Relaxed structures: Fe3CoSi4

In Fe3CoSi4, every Co atom was replaced by Rh or Ir. Each began in the structure of Fe3CoSi4, and the atoms and the lattice relaxed within its symmetry.

Fe3CoSi4 (R3), spin-polarized, relaxed in HSE06 (doubtful):
{"group": "R3", "cell": {"a": 6.285, "c": 7.781}, "sites": [["Co", "3a", 0, 0, 0.4783], ["Fe", "9b", 0.0981, 0.6822, 0.6664], ["Si", "3a", 0, 0, 0.7648], ["Si", "9b", 0.0442, 0.274, 0.2386]]}

Fe3CoSi4 (R3), spin-polarized, relaxed in HSE12s (doubtful):
{"group": "R3", "cell": {"a": 6.473, "c": 7.924}, "sites": [["Co", "3a", 0, 0, 0.5232], ["Fe", "9b", 0.0141, 0.7609, 0.0024], ["Si", "3a", 0, 0, 0.2392], ["Si", "9b", 0.1022, 0.3901, 0.4241]]}

Fe3RhSi4 (R3), spin-polarized, relaxed in r2SCAN (doubtful):
{"group": "R3", "cell": {"a": 6.373, "c": 7.841}, "sites": [["Fe", "9b", 0.0949, 0.6841, 0.6667], ["Rh", "3a", 0, 0, 0.4822], ["Si", "3a", 0, 0, 0.7831], ["Si", "9b", 0.0371, 0.2669, 0.2309]]}

Fe3RhSi4 (R3), spin-polarized, relaxed in HSE06 (doubtful):
{"group": "R3", "cell": {"a": 6.413, "c": 7.985}, "sites": [["Fe", "9b", 0.0981, 0.6815, 0.6664], ["Rh", "3a", 0, 0, 0.4827], ["Si", "3a", 0, 0, 0.7754], ["Si", "9b", 0.0376, 0.2677, 0.2336]]}

Fe3RhSi4 (R3), spin-polarized, relaxed in HSE12s (doubtful):
{"group": "R3", "cell": {"a": 6.655, "c": 7.951}, "sites": [["Fe", "9b", 0.0147, 0.7551, 0.0047], ["Rh", "3a", 0, 0, 0.5145], ["Si", "3a", 0, 0, 0.2225], ["Si", "9b", 0.1005, 0.3954, 0.4303]]}

Fe3IrSi4 (R3), spin-polarized, relaxed in PBEsol:
{"group": "R3", "cell": {"a": 6.358, "c": 7.825}, "sites": [["Fe", "9b", 0.0926, 0.6826, 0.6666], ["Ir", "3a", 0, 0, 0.4857], ["Si", "3a", 0, 0, 0.7906], ["Si", "9b", 0.0358, 0.2633, 0.2272]]}
